Relaxed structures: Li2BiAsF12

A uniaxial stress strained Li2BiAsF12 along [001]. Positive strain is tensile. Indices refer to the conventional cell of the ordered crystal (P-1). The atoms and the rest of the lattice relaxed, so that the only stress is the imposed one.

Li2BiAsF12 (P-1), relaxed in PBE (VASP):
{"group": "P-1", "cell": {"a": 5.279, "b": 5.495, "c": 9.159, "alpha": 106.17, "beta": 90.09, "gamma": 118.29}, "sites": [["As", "1a", 0, 0, 0], ["Bi", "1f", 0.5, 0, 0.5], ["F", "2i", 0.0138, 0.2216, 0.8881], ["F", "2i", 0.0612, 0.7715, 0.8416], ["F", "2i", 0.0633, 0.7423, 0.4258], ["F", "2i", 0.382, 0.2208, 0.0609], ["F", "2i", 0.4307, 0.2485, 0.6883], ["F", "2i", 0.4887, 0.7434, 0.6256], ["Li", "2i", 0.2588, 0.5091, 0.7635]]}

Li2BiAsF12 (P-1), -1% uniaxial strain along [001], relaxed in PBE (VASP):
{"group": "P-1", "cell": {"a": 5.274, "b": 5.504, "c": 9.066, "alpha": 106.05, "beta": 90.09, "gamma": 118.23}, "sites": [["As", "1a", 0, 0, 0], ["Bi", "1f", 0.5, 0, 0.5], ["F", "2i", 0.0106, 0.221, 0.8872], ["F", "2i", 0.0591, 0.7718, 0.8394], ["F", "2i", 0.0626, 0.7442, 0.4273], ["F", "2i", 0.3825, 0.2201, 0.0592], ["F", "2i", 0.4334, 0.2493, 0.6905], ["F", "2i", 0.4898, 0.743, 0.6262], ["Li", "2i", 0.2583, 0.5079, 0.7636]]}

Li2BiAsF12 (P-1), -0.5% uniaxial strain along [001], relaxed in PBE (VASP):
{"group": "P-1", "cell": {"a": 5.275, "b": 5.5, "c": 9.112, "alpha": 106.11, "beta": 90.09, "gamma": 118.25}, "sites": [["As", "1a", 0, 0, 0], ["Bi", "1f", 0.5, 0, 0.5], ["F", "2i", 0.0122, 0.2215, 0.8877], ["F", "2i", 0.06, 0.7716, 0.8404], ["F", "2i", 0.0629, 0.7434, 0.4266], ["F", "2i", 0.3823, 0.2202, 0.06], ["F", "2i", 0.4322, 0.2489, 0.6895], ["F", "2i", 0.4893, 0.7431, 0.6258], ["Li", "2i", 0.2585, 0.5086, 0.7635]]}

Li2BiAsF12 (P-1), +0.5% uniaxial strain along [001], relaxed in PBE (VASP):
{"group": "P-1", "cell": {"a": 5.28, "b": 5.491, "c": 9.204, "alpha": 106.23, "beta": 90.1, "gamma": 118.3}, "sites": [["As", "1a", 0, 0, 0], ["Bi", "1f", 0.5, 0, 0.5], ["F", "2i", 0.0156, 0.2221, 0.8886], ["F", "2i", 0.062, 0.7713, 0.8425], ["F", "2i", 0.0635, 0.7414, 0.4252], ["F", "2i", 0.3818, 0.2208, 0.0617], ["F", "2i", 0.4294, 0.2481, 0.6873], ["F", "2i", 0.4885, 0.7437, 0.6252], ["Li", "2i", 0.2592, 0.5098, 0.7634]]}

Li2BiAsF12 (P-1), +1% uniaxial strain along [001], relaxed in PBE (VASP):
{"group": "P-1", "cell": {"a": 5.283, "b": 5.487, "c": 9.25, "alpha": 106.29, "beta": 90.09, "gamma": 118.34}, "sites": [["As", "1a", 0, 0, 0], ["Bi", "1f", 0.5, 0, 0.5], ["F", "2i", 0.0174, 0.2226, 0.8891], ["F", "2i", 0.0631, 0.7713, 0.8436], ["F", "2i", 0.0639, 0.7404, 0.4245], ["F", "2i", 0.3815, 0.2212, 0.0626], ["F", "2i", 0.428, 0.2476, 0.6863], ["F", "2i", 0.4879, 0.7438, 0.6249], ["Li", "2i", 0.2595, 0.5104, 0.7633]]}

Li2BiAsF12 (P-1), +1% uniaxial strain along [001], other dimensions held, relaxed in PBE (VASP):
{"group": "P-1", "cell": {"a": 5.278, "b": 5.5, "c": 9.25, "alpha": 106.32, "beta": 90.1, "gamma": 118.26}, "sites": [["As", "1a", 0, 0, 0], ["Bi", "1f", 0.5, 0, 0.5], ["F", "2i", 0.017, 0.2216, 0.8889], ["F", "2i", 0.0637, 0.7718, 0.8437], ["F", "2i", 0.0639, 0.7413, 0.4245], ["F", "2i", 0.3815, 0.2209, 0.0628], ["F", "2i", 0.4284, 0.248, 0.6862], ["F", "2i", 0.4876, 0.7443, 0.6248], ["Li", "2i", 0.2597, 0.5106, 0.7632]]}
